Relaxed structures: SnSiGe2

Films of SnSiGe2 with (11-20) faces were cut to different thicknesses. Hydrogen caps every broken bond. The in-plane lattice was held at the bulk's, and all atoms relaxed.

The (11-20) surface of SnSiGe2 (P3m1), 4.1 Å film, hydrogen-capped, relaxed in PBEsol (GPAW):
16
Lattice="6.8007 0 0 0 7.104 0 0 0 17.839" pbc="T T F"
H 2.996 2.115 6.444
H 3.08 5.08 6.64
H 6.147 1.788 6.724
H 6.487 5.346 6.719
Sn 2.541 1.214 7.844
Ge 3.538 5.916 7.878
Ge 6.727 1.123 8.016
Si 5.935 5.964 7.979
Ge 6.727 4.675 9.823
Si 5.935 2.412 9.86
Ge 3.538 2.364 9.961
Sn 2.541 4.766 9.995
H 6.487 1.794 11.12
H 6.147 5.34 11.115
H 3.08 1.528 11.199
H 2.996 5.667 11.395

The (11-20) surface of SnSiGe2 (P3m1), 6.2 Å film, hydrogen-capped, relaxed in PBEsol (GPAW):
20
Lattice="6.8007 0 0 0 7.104 0 0 0 19.8899" pbc="T T F"
H 2.949 2.143 6.416
H 3.139 5.07 6.57
H 6.107 1.77 6.761
H 6.535 5.348 6.796
Sn 2.531 1.208 7.808
Ge 3.542 5.915 7.822
Si 5.938 5.959 8.041
Ge 6.714 1.137 8.06
Ge 3.516 2.341 9.945
Si 5.93 2.396 9.945
Ge 6.702 4.705 9.945
Sn 2.548 4.762 9.945
Ge 6.714 1.137 11.83
Si 5.938 5.959 11.849
Sn 2.531 1.208 12.082
Ge 3.542 5.915 12.068
H 6.107 1.77 13.129
H 6.535 5.348 13.094
H 3.139 5.07 13.32
H 2.949 2.143 13.474

The (11-20) surface of SnSiGe2 (P3m1), 8.2 Å film, hydrogen-capped, relaxed in PBEsol (GPAW):
24
Lattice="6.8007 0 0 0 7.104 0 0 0 21.9407" pbc="T T F"
H 2.904 2.131 6.352
H 3.18 5.061 6.538
H 6.076 1.777 6.821
H 6.563 5.349 6.847
Sn 2.532 1.206 7.764
Ge 3.545 5.916 7.795
Ge 6.722 1.139 8.1
Si 5.936 5.962 8.077
Ge 3.522 2.349 9.893
Sn 2.543 4.759 9.913
Si 5.939 2.388 9.997
Ge 6.693 4.718 9.996
Ge 6.693 1.166 11.945
Si 5.939 5.94 11.944
Sn 2.543 1.207 12.027
Ge 3.522 5.901 12.047
Ge 6.722 4.691 13.84
Si 5.936 2.41 13.864
Ge 3.545 2.364 14.146
Sn 2.532 4.758 14.177
H 6.563 1.797 15.094
H 6.076 5.329 15.12
H 3.18 1.509 15.403
H 2.904 5.683 15.589
